Relaxed structures: HfTaVSi6

In HfTaVSi6, every V atom was replaced by Ti, Zr or Nb. Each began in the structure of HfTaVSi6, and the atoms and the lattice relaxed within its symmetry.

HfTaVSi6 (P2), relaxed in BEEF-vdW (VASP):
{"group": "P2", "cell": {"a": 4.747, "b": 6.587, "c": 4.791, "beta": 119.43}, "sites": [["Hf", "1d", 0.5, 0.0028, 0.5], ["Si", "2e", 0.1577, 0.6638, 0.321], ["Si", "2e", 0.1626, 0.9927, 0.8476], ["Si", "2e", 0.3244, 0.3434, 0.1541], ["Ta", "1b", 0, 0.3301, 0.5], ["V", "1c", 0.5, 0.6671, 0]]}

HfTaVSi6 (P2), relaxed in r2SCAN+D3(BJ) (our DFT code):
{"group": "P2", "cell": {"a": 4.701, "b": 6.527, "c": 4.745, "beta": 119.45}, "sites": [["Hf", "1d", 0.5, 0.0026, 0.5], ["Si", "2e", 0.1572, 0.664, 0.3203], ["Si", "2e", 0.1627, 0.9929, 0.848], ["Si", "2e", 0.3239, 0.3432, 0.1537], ["Ta", "1b", 0, 0.3304, 0.5], ["V", "1c", 0.5, 0.6669, 0]]}

HfTaVSi6 (P2), relaxed in WC (SIESTA):
{"group": "P2", "cell": {"a": 4.729, "b": 6.567, "c": 4.765, "beta": 119.52}, "sites": [["Hf", "1d", 0.5, 0.0028, 0.5], ["Si", "2e", 0.1594, 0.664, 0.3231], ["Si", "2e", 0.163, 0.993, 0.8468], ["Si", "2e", 0.3254, 0.3429, 0.155], ["Ta", "1b", 0, 0.3305, 0.5], ["V", "1c", 0.5, 0.667, 0]]}

HfTaTiSi6 (P2), relaxed in r2SCAN (our DFT code):
{"group": "P2", "cell": {"a": 4.791, "b": 6.646, "c": 4.805, "beta": 119.61}, "sites": [["Hf", "1d", 0.5, 0.0012, 0.5], ["Si", "2e", 0.1545, 0.6636, 0.3141], ["Si", "2e", 0.1606, 0.9975, 0.8444], ["Si", "2e", 0.3255, 0.3389, 0.158], ["Ta", "1b", 0, 0.332, 0.5], ["Ti", "1c", 0.5, 0.6666, 0]]}

HfTaTiSi6 (P2), relaxed in r2SCAN+D3(BJ) (our DFT code):
{"group": "P2", "cell": {"a": 4.763, "b": 6.615, "c": 4.777, "beta": 119.62}, "sites": [["Hf", "1d", 0.5, 0.0013, 0.5], ["Si", "2e", 0.1549, 0.6638, 0.3146], ["Si", "2e", 0.1609, 0.9973, 0.8443], ["Si", "2e", 0.3254, 0.3389, 0.1579], ["Ta", "1b", 0, 0.332, 0.5], ["Ti", "1c", 0.5, 0.6666, 0]]}

HfTaTiSi6 (P2), relaxed in HSE06 (our DFT code):
{"group": "P2", "cell": {"a": 4.788, "b": 6.637, "c": 4.803, "beta": 119.59}, "sites": [["Hf", "1d", 0.5, 0.0012, 0.5], ["Si", "2e", 0.1542, 0.6635, 0.3139], ["Si", "2e", 0.1609, 0.9974, 0.8444], ["Si", "2e", 0.3267, 0.3393, 0.1584], ["Ta", "1b", 0, 0.3321, 0.5], ["Ti", "1c", 0.5, 0.6665, 0]]}

HfTaZrSi6 (P2), relaxed in r2SCAN+D3(BJ) (our DFT code):
{"group": "P2", "cell": {"a": 4.85, "b": 6.727, "c": 4.874, "beta": 119.72}, "sites": [["Hf", "1b", 0, 0.0002, 0.5], ["Si", "2e", 0.159, 0.663, 0.8451], ["Si", "2e", 0.1612, 0.3325, 0.3231], ["Si", "2e", 0.3136, 0.0046, 0.1543], ["Ta", "1c", 0.5, 0.3329, 0], ["Zr", "1d", 0.5, 0.6668, 0.5]]}

HfTaZrSi6 (P2), relaxed in HSE06 (our DFT code):
{"group": "P2", "cell": {"a": 4.872, "b": 6.749, "c": 4.897, "beta": 119.74}, "sites": [["Hf", "1b", 0, 0.0002, 0.5], ["Si", "2e", 0.1592, 0.6626, 0.845], ["Si", "2e", 0.1625, 0.333, 0.3247], ["Si", "2e", 0.3139, 0.0045, 0.1548], ["Ta", "1c", 0.5, 0.333, 0], ["Zr", "1d", 0.5, 0.6668, 0.5]]}

HfTaNbSi6 (P2), relaxed in r2SCAN (our DFT code):
{"group": "P2", "cell": {"a": 4.825, "b": 6.644, "c": 4.825, "beta": 119.67}, "sites": [["Hf", "1d", 0.5, 0.0008, 0.5], ["Nb", "1c", 0.5, 0.6673, 0], ["Si", "2e", 0.1558, 0.9999, 0.8449], ["Si", "2e", 0.1581, 0.6633, 0.3216], ["Si", "2e", 0.3209, 0.3369, 0.1574], ["Ta", "1b", 0, 0.3318, 0.5]]}

HfTaNbSi6 (P2), relaxed in BEEF-vdW (VASP):
{"group": "P2", "cell": {"a": 4.837, "b": 6.673, "c": 4.838, "beta": 119.66}, "sites": [["Hf", "1d", 0.5, 0.0008, 0.5], ["Nb", "1c", 0.5, 0.6675, 0], ["Si", "2e", 0.1566, 0.9996, 0.8446], ["Si", "2e", 0.1587, 0.6633, 0.3222], ["Si", "2e", 0.3217, 0.3371, 0.1578], ["Ta", "1b", 0, 0.3317, 0.5]]}

HfTaNbSi6 (P2), relaxed in r2SCAN+D3(BJ) (our DFT code):
{"group": "P2", "cell": {"a": 4.797, "b": 6.616, "c": 4.797, "beta": 119.68}, "sites": [["Hf", "1d", 0.5, 0.0007, 0.5], ["Nb", "1c", 0.5, 0.6673, 0], ["Si", "2e", 0.1561, 0.9998, 0.8447], ["Si", "2e", 0.1583, 0.6635, 0.3217], ["Si", "2e", 0.321, 0.3367, 0.1575], ["Ta", "1b", 0, 0.3319, 0.5]]}

HfTaNbSi6 (P2), relaxed in HSE06 (our DFT code):
{"group": "P2", "cell": {"a": 4.822, "b": 6.634, "c": 4.822, "beta": 119.67}, "sites": [["Hf", "1d", 0.5, 0.0008, 0.5], ["Nb", "1c", 0.5, 0.6673, 0], ["Si", "2e", 0.1559, 0.9995, 0.8451], ["Si", "2e", 0.1586, 0.663, 0.3225], ["Si", "2e", 0.3219, 0.3375, 0.1577], ["Ta", "1b", 0, 0.3319, 0.5]]}

HfTaNbSi6 (P2), relaxed in WC (SIESTA):
{"group": "P2", "cell": {"a": 4.816, "b": 6.652, "c": 4.817, "beta": 119.7}, "sites": [["Hf", "1d", 0.5, 0.0008, 0.5], ["Nb", "1c", 0.5, 0.6674, 0], ["Si", "2e", 0.1571, 0.9998, 0.8439], ["Si", "2e", 0.1597, 0.6635, 0.3238], ["Si", "2e", 0.3229, 0.3367, 0.1588], ["Ta", "1b", 0, 0.3318, 0.5]]}

HfTaZrSi6 (P2), held on the lattice of HfTaVSi6, relaxed in r2SCAN (our DFT code):
{"group": "P2", "cell": {"a": 4.729, "b": 6.556, "c": 4.774, "beta": 119.43}, "sites": [["Hf", "1d", 0.5, 0.0008, 0.5], ["Si", "2e", 0.1565, 0.6637, 0.3168], ["Si", "2e", 0.1568, 0.0041, 0.8429], ["Si", "2e", 0.322, 0.3324, 0.1607], ["Ta", "1b", 0, 0.332, 0.5], ["Zr", "1c", 0.5, 0.6667, 0]]}

HfTaZrSi6 (P2), held on the lattice of HfTaVSi6, relaxed in PBEsol (our DFT code):
{"group": "P2", "cell": {"a": 4.713, "b": 6.547, "c": 4.753, "beta": 119.49}, "sites": [["Hf", "1d", 0.5, 0.0007, 0.5], ["Si", "2e", 0.158, 0.6639, 0.3192], ["Si", "2e", 0.1582, 0.0037, 0.8417], ["Si", "2e", 0.3237, 0.3326, 0.1615], ["Ta", "1b", 0, 0.3322, 0.5], ["Zr", "1c", 0.5, 0.6668, 0]]}

HfTaZrSi6 (P2), held on the lattice of HfTaVSi6, relaxed in r2SCAN+D3(BJ) (our DFT code):
{"group": "P2", "cell": {"a": 4.701, "b": 6.527, "c": 4.745, "beta": 119.45}, "sites": [["Hf", "1d", 0.5, 0.0008, 0.5], ["Si", "2e", 0.1568, 0.6639, 0.3172], ["Si", "2e", 0.157, 0.0039, 0.8427], ["Si", "2e", 0.322, 0.3324, 0.1607], ["Ta", "1b", 0, 0.3321, 0.5], ["Zr", "1c", 0.5, 0.6667, 0]]}

HfTaZrSi6 (P2), held on the lattice of HfTaVSi6, relaxed in HSE06 (our DFT code):
{"group": "P2", "cell": {"a": 4.728, "b": 6.539, "c": 4.773, "beta": 119.43}, "sites": [["Hf", "1d", 0.5, 0.0008, 0.5], ["Si", "2e", 0.1566, 0.6636, 0.3171], ["Si", "2e", 0.1572, 0.0038, 0.8428], ["Si", "2e", 0.3232, 0.3328, 0.161], ["Ta", "1b", 0, 0.3321, 0.5], ["Zr", "1c", 0.5, 0.6668, 0]]}
